Relaxed structures: MoPt2

One point defect at a time was put into MoPt2: Mo vacancy; Pt vacancy; O interstitial. The perfect cell has 36 atoms. Its lattice was held, and the atoms relaxed.

MoPt2 (Cmcm), relaxed in r2SCAN+rVV10:
{"group": "Cmcm", "cell": {"a": 8.299, "b": 4.815, "c": 4.511}, "sites": [["Mo", "4c", 0, 0.1779, 0.25], ["Pt", "8g", 0.1646, 0.3244, 0.75]]}

A neutral Mo vacancy in MoPt2 (Cmcm), 36-atom cell, relaxed in r2SCAN:
{"group": "Amm2", "cell": {"a": 9.05, "b": 8.326, "c": 14.488}, "sites": [["Mo", "2a", 0, 0, 0.0594], ["Mo", "2a", 0, 0, 0.7252], ["Mo", "2b", 0.5, 0, 0.0591], ["Mo", "2b", 0.5, 0, 0.3928], ["Mo", "2b", 0.5, 0, 0.7258], ["Mo", "4c", 0.2459, 0, 0.6056], ["Mo", "4c", 0.2472, 0, 0.9413], ["Mo", "4c", 0.25, 0, 0.278], ["Pt", "4d", 0, 0.1622, 0.2264], ["Pt", "4d", 0, 0.1634, 0.8906], ["Pt", "4d", 0, 0.1659, 0.5561], ["Pt", "4e", 0.5, 0.1634, 0.225], ["Pt", "4e", 0.5, 0.1642, 0.5582], ["Pt", "4e", 0.5, 0.1652, 0.8919], ["Pt", "8f", 0.2488, 0.1647, 0.4415], ["Pt", "8f", 0.2491, 0.1651, 0.1084], ["Pt", "8f", 0.2493, 0.1654, 0.7749]]}

A neutral Mo vacancy in MoPt2 (Cmcm), 36-atom cell, relaxed in PBEsol:
{"group": "Amm2", "cell": {"a": 9.0, "b": 8.282, "c": 14.41}, "sites": [["Mo", "2a", 0, 0, 0.0593], ["Mo", "2a", 0, 0, 0.7251], ["Mo", "2b", 0.5, 0, 0.0591], ["Mo", "2b", 0.5, 0, 0.3926], ["Mo", "2b", 0.5, 0, 0.7257], ["Mo", "4c", 0.2463, 0, 0.6057], ["Mo", "4c", 0.2475, 0, 0.9414], ["Mo", "4c", 0.2495, 0, 0.2779], ["Pt", "4d", 0, 0.1628, 0.226], ["Pt", "4d", 0, 0.1634, 0.8905], ["Pt", "4d", 0, 0.1658, 0.5561], ["Pt", "4e", 0.5, 0.1636, 0.2249], ["Pt", "4e", 0.5, 0.1643, 0.5582], ["Pt", "4e", 0.5, 0.1653, 0.8918], ["Pt", "8f", 0.2487, 0.1647, 0.4416], ["Pt", "8f", 0.2491, 0.1651, 0.1086], ["Pt", "8f", 0.2493, 0.1655, 0.775]]}

A neutral Mo vacancy in MoPt2 (Cmcm), 36-atom cell, relaxed in r2SCAN+rVV10:
{"group": "Amm2", "cell": {"a": 9.022, "b": 8.299, "c": 14.444}, "sites": [["Mo", "2a", 0, 0, 0.0593], ["Mo", "2a", 0, 0, 0.7251], ["Mo", "2b", 0.5, 0, 0.0591], ["Mo", "2b", 0.5, 0, 0.3928], ["Mo", "2b", 0.5, 0, 0.7258], ["Mo", "4c", 0.2461, 0, 0.6056], ["Mo", "4c", 0.2473, 0, 0.9413], ["Mo", "4c", 0.2496, 0, 0.2781], ["Pt", "4d", 0, 0.1624, 0.2263], ["Pt", "4d", 0, 0.1638, 0.8904], ["Pt", "4d", 0, 0.1659, 0.5559], ["Pt", "4e", 0.5, 0.1635, 0.2249], ["Pt", "4e", 0.5, 0.1644, 0.5581], ["Pt", "4e", 0.5, 0.1653, 0.8918], ["Pt", "8f", 0.2485, 0.1647, 0.4415], ["Pt", "8f", 0.2491, 0.1652, 0.1086], ["Pt", "8f", 0.2494, 0.1654, 0.775]]}

A neutral Pt vacancy in MoPt2 (Cmcm), 36-atom cell, relaxed in r2SCAN:
35
Lattice="8.3259 0 0 4.163 7.2438 0 0 0 9.0501" pbc="T T T"
Pt 2.859 0.844 1.131
Mo 8.334 0.848 1.131
Pt 6.926 3.236 1.131
Pt 9.696 3.248 1.131
Mo 4.169 3.274 1.131
Pt 5.529 5.68 1.131
Mo 8.326 5.694 1.131
Pt 11.089 5.701 1.131
Pt 6.916 1.543 3.305
Mo 4.196 1.546 3.367
Pt 1.365 1.568 3.397
Pt 2.784 3.99 3.391
Pt 5.532 3.979 3.389
Mo 8.317 3.953 3.386
Mo 4.154 6.397 3.388
Pt 6.96 6.398 3.394
Pt 9.687 6.429 3.353
Pt 5.566 0.839 5.656
Pt 2.821 0.866 5.656
Mo 8.311 0.862 5.656
Mo 4.168 3.265 5.656
Pt 6.959 3.261 5.656
Pt 9.691 3.27 5.656
Pt 5.541 5.68 5.656
Mo 8.337 5.692 5.656
Pt 11.123 5.673 5.656
Mo 4.196 1.546 7.945
Pt 1.365 1.568 7.916
Pt 2.784 3.99 7.922
Pt 5.532 3.979 7.923
Mo 8.317 3.953 7.926
Mo 4.154 6.397 7.924
Pt 6.96 6.398 7.918
Pt 6.916 1.543 8.007
Pt 9.687 6.429 7.96

A neutral Pt vacancy in MoPt2 (Cmcm), 36-atom cell, relaxed in PBEsol:
35
Lattice="8.2821 0 0 4.141 7.2051 0 0 0 9" pbc="T T T"
Pt 2.832 0.839 1.125
Mo 8.285 0.845 1.125
Pt 6.89 3.219 1.125
Pt 9.645 3.233 1.125
Mo 4.146 3.255 1.125
Pt 5.498 5.648 1.125
Mo 8.282 5.667 1.125
Pt 11.029 5.671 1.125
Mo 4.174 1.537 3.346
Pt 6.883 1.535 3.295
Pt 9.638 6.393 3.339
Pt 1.362 1.56 3.377
Mo 8.275 3.933 3.368
Pt 2.771 3.968 3.373
Pt 5.504 3.957 3.37
Mo 4.133 6.361 3.37
Pt 6.924 6.364 3.375
Pt 5.531 0.837 5.625
Pt 2.803 0.86 5.625
Mo 8.269 0.859 5.625
Mo 4.147 3.249 5.625
Pt 6.92 3.245 5.625
Pt 9.641 3.251 5.625
Pt 5.511 5.65 5.625
Pt 11.065 5.643 5.625
Mo 8.293 5.662 5.625
Mo 4.174 1.537 7.904
Pt 1.362 1.56 7.873
Mo 8.275 3.933 7.882
Pt 2.771 3.968 7.877
Pt 5.504 3.957 7.88
Mo 4.133 6.361 7.88
Pt 6.924 6.364 7.875
Pt 9.638 6.393 7.911
Pt 6.883 1.535 7.955

A neutral Pt vacancy in MoPt2 (Cmcm), 36-atom cell, relaxed in r2SCAN+rVV10:
35
Lattice="8.2993 0 0 4.1496 7.2218 0 0 0 9.0216" pbc="T T T"
Pt 2.845 0.84 1.128
Mo 8.304 0.845 1.128
Pt 6.902 3.225 1.128
Pt 9.666 3.238 1.128
Mo 4.156 3.262 1.128
Pt 5.512 5.661 1.128
Mo 8.3 5.679 1.128
Pt 11.052 5.684 1.128
Pt 6.893 1.539 3.296
Pt 9.657 6.41 3.343
Mo 4.184 1.541 3.353
Pt 1.363 1.565 3.385
Mo 8.291 3.942 3.376
Pt 2.775 3.979 3.38
Pt 5.515 3.969 3.38
Mo 4.141 6.378 3.378
Pt 6.936 6.38 3.384
Pt 5.548 0.836 5.639
Pt 2.811 0.862 5.639
Mo 8.285 0.859 5.639
Pt 6.936 3.25 5.639
Mo 4.155 3.254 5.639
Pt 9.662 3.258 5.639
Pt 5.525 5.661 5.639
Mo 8.311 5.675 5.639
Pt 11.087 5.654 5.639
Mo 4.184 1.541 7.924
Pt 1.363 1.565 7.892
Mo 8.291 3.942 7.901
Pt 2.775 3.979 7.897
Pt 5.515 3.969 7.897
Mo 4.141 6.378 7.899
Pt 6.936 6.38 7.893
Pt 9.657 6.41 7.934
Pt 6.893 1.539 7.981

A neutral O interstitial in MoPt2 (Cmcm), 36-atom cell, relaxed in r2SCAN:
37
Lattice="8.3259 0 0 4.163 7.2438 0 0 0 9.0501" pbc="T T T"
Pt 2.815 0.846 1.147
Pt 5.528 0.846 1.147
Mo 8.335 0.887 1.117
Pt 6.968 3.328 1.122
Pt 9.701 3.328 1.122
Mo 4.172 3.293 1.153
Pt 5.557 5.704 1.162
Mo 8.335 5.711 1.159
Pt 11.113 5.704 1.162
Pt 1.414 1.62 3.297
Pt 6.93 1.62 3.297
Mo 4.172 1.603 3.397
Pt 2.811 4.005 3.398
Pt 5.533 4.005 3.398
Mo 8.335 4.018 3.38
Mo 4.172 6.4 3.361
Pt 6.977 6.426 3.41
Pt 9.692 6.426 3.41
Mo 8.335 0.843 5.275
Pt 2.8 0.878 5.644
Pt 5.543 0.878 5.644
Mo 4.172 3.299 5.65
Pt 6.972 3.266 5.637
Pt 9.698 3.266 5.637
Pt 5.539 5.695 5.639
Pt 11.13 5.695 5.639
Mo 8.335 5.706 5.671
O 8.335 0.63 7.179
Mo 4.172 1.564 7.921
Pt 2.812 4.016 7.91
Pt 5.532 4.016 7.91
Mo 8.335 3.99 7.885
Pt 6.977 6.402 7.919
Pt 9.692 6.402 7.919
Pt 1.551 1.7 8.003
Pt 6.793 1.7 8.003
Mo 4.172 6.223 8.072

A neutral O interstitial in MoPt2 (Cmcm), 36-atom cell, relaxed in PBEsol:
37
Lattice="8.2821 0 0 4.141 7.2051 0 0 0 9" pbc="T T T"
Pt 2.802 0.842 1.139
Pt 5.497 0.842 1.139
Mo 8.291 0.88 1.112
Mo 4.15 3.278 1.145
Pt 6.931 3.307 1.121
Pt 9.651 3.307 1.121
Mo 8.291 5.679 1.142
Pt 5.53 5.671 1.154
Pt 11.052 5.671 1.154
Pt 1.411 1.612 3.28
Pt 6.889 1.612 3.28
Mo 4.15 6.365 3.336
Mo 4.15 1.593 3.378
Pt 2.796 3.985 3.381
Pt 5.504 3.985 3.381
Mo 8.291 3.992 3.369
Pt 6.94 6.392 3.388
Pt 9.641 6.392 3.388
Mo 8.291 0.847 5.248
Pt 2.785 0.875 5.612
Pt 5.514 0.875 5.612
Mo 4.15 3.285 5.622
Pt 6.933 3.25 5.611
Pt 9.648 3.25 5.611
Pt 5.51 5.667 5.609
Mo 8.291 5.677 5.631
Pt 11.072 5.667 5.609
O 8.291 0.634 7.135
Mo 4.15 1.555 7.874
Pt 2.796 3.99 7.869
Pt 5.504 3.99 7.869
Mo 8.291 3.967 7.855
Pt 6.94 6.367 7.872
Pt 9.642 6.367 7.872
Pt 1.537 1.685 7.962
Pt 6.763 1.685 7.962
Mo 4.15 6.194 8.021

A neutral O interstitial in MoPt2 (Cmcm), 36-atom cell, relaxed in r2SCAN+rVV10:
37
Lattice="8.2993 0 0 4.1496 7.2218 0 0 0 9.0216" pbc="T T T"
Pt 2.806 0.843 1.143
Pt 5.511 0.843 1.143
Mo 8.308 0.884 1.112
Mo 4.158 3.283 1.148
Pt 6.945 3.316 1.12
Pt 9.671 3.316 1.12
Pt 5.541 5.684 1.159
Mo 8.308 5.693 1.153
Pt 11.075 5.684 1.159
Pt 1.411 1.616 3.287
Pt 6.906 1.616 3.287
Mo 4.158 6.38 3.348
Mo 4.158 1.598 3.387
Pt 2.8 3.994 3.388
Pt 5.516 3.994 3.388
Mo 8.308 4.005 3.371
Pt 6.954 6.408 3.399
Pt 9.663 6.408 3.399
Mo 8.308 0.843 5.259
Pt 2.79 0.874 5.627
Pt 5.527 0.874 5.627
Mo 4.158 3.289 5.633
Pt 6.948 3.255 5.62
Pt 9.668 3.255 5.62
Pt 5.522 5.678 5.623
Pt 11.094 5.678 5.623
Mo 8.308 5.688 5.652
O 8.308 0.632 7.156
Mo 4.158 1.56 7.896
Pt 2.801 4.004 7.886
Pt 5.516 4.004 7.886
Mo 8.308 3.977 7.863
Pt 6.953 6.384 7.894
Pt 9.663 6.384 7.894
Pt 1.545 1.694 7.977
Pt 6.772 1.694 7.977
Mo 4.158 6.205 8.045
